Relaxed structures: Ag3CuIn2Sn2

Biaxial strain was applied to Ag3CuIn2Sn2 in the (100) plane. Positive strain is tensile. Indices refer to the conventional cell of the ordered crystal (Pm). The atoms and the rest of the lattice relaxed, so that the only stress is the imposed one.

Ag3CuIn2Sn2 (Pm), +0.8% biaxial strain in the (100) plane, relaxed in PBE (GPAW):
{"group": "Pm", "cell": {"a": 5.705, "b": 4.44, "c": 6.803, "beta": 91.22}, "sites": [["Ag", "1a", 0.7354, 0, 0.1926], ["Ag", "1b", 0.0338, 0.5, 0.2914], ["Ag", "1b", 0.233, 0.5, 0.7739], ["Cu", "1a", 0.521, 0, 0.7395], ["In", "1a", 0.2495, 0, 0.0789], ["In", "1b", 0.7399, 0.5, 0.9063], ["Sn", "1a", 0.9721, 0, 0.5972], ["Sn", "1b", 0.5154, 0.5, 0.4202]]}

Ag3CuIn2Sn2 (Pm), +1.6% biaxial strain in the (100) plane, relaxed in PBE (GPAW):
{"group": "Pm", "cell": {"a": 5.65, "b": 4.475, "c": 6.858, "beta": 91.99}, "sites": [["Ag", "1a", 0.7348, 0, 0.187], ["Ag", "1b", 0.0307, 0.5, 0.2985], ["Ag", "1b", 0.2372, 0.5, 0.7653], ["Cu", "1a", 0.5223, 0, 0.7504], ["In", "1a", 0.2423, 0, 0.0783], ["In", "1b", 0.7455, 0.5, 0.9063], ["Sn", "1a", 0.9687, 0, 0.598], ["Sn", "1b", 0.5184, 0.5, 0.4162]]}

Ag3CuIn2Sn2 (Pm), +2.4% biaxial strain in the (100) plane, relaxed in PBE (GPAW):
{"group": "Pm", "cell": {"a": 5.605, "b": 4.51, "c": 6.912, "beta": 92.34}, "sites": [["Ag", "1a", 0.7351, 0, 0.1855], ["Ag", "1b", 0.0289, 0.5, 0.3013], ["Ag", "1b", 0.2395, 0.5, 0.7603], ["Cu", "1a", 0.5218, 0, 0.7556], ["In", "1a", 0.2394, 0, 0.0781], ["In", "1b", 0.748, 0.5, 0.9065], ["Sn", "1a", 0.9674, 0, 0.5988], ["Sn", "1b", 0.52, 0.5, 0.414]]}

Ag3CuIn2Sn2 (Pm), +2.4% biaxial strain in the (100) plane, other dimensions held, relaxed in PBE (GPAW):
{"group": "Pm", "cell": {"a": 5.768, "b": 4.51, "c": 6.911, "beta": 91.33}, "sites": [["Ag", "1a", 0.7355, 0, 0.1892], ["Ag", "1b", 0.0318, 0.5, 0.2966], ["Ag", "1b", 0.2378, 0.5, 0.7602], ["Cu", "1a", 0.5252, 0, 0.7578], ["In", "1a", 0.244, 0, 0.0785], ["In", "1b", 0.7445, 0.5, 0.9064], ["Sn", "1a", 0.9641, 0, 0.5978], ["Sn", "1b", 0.5172, 0.5, 0.4134]]}
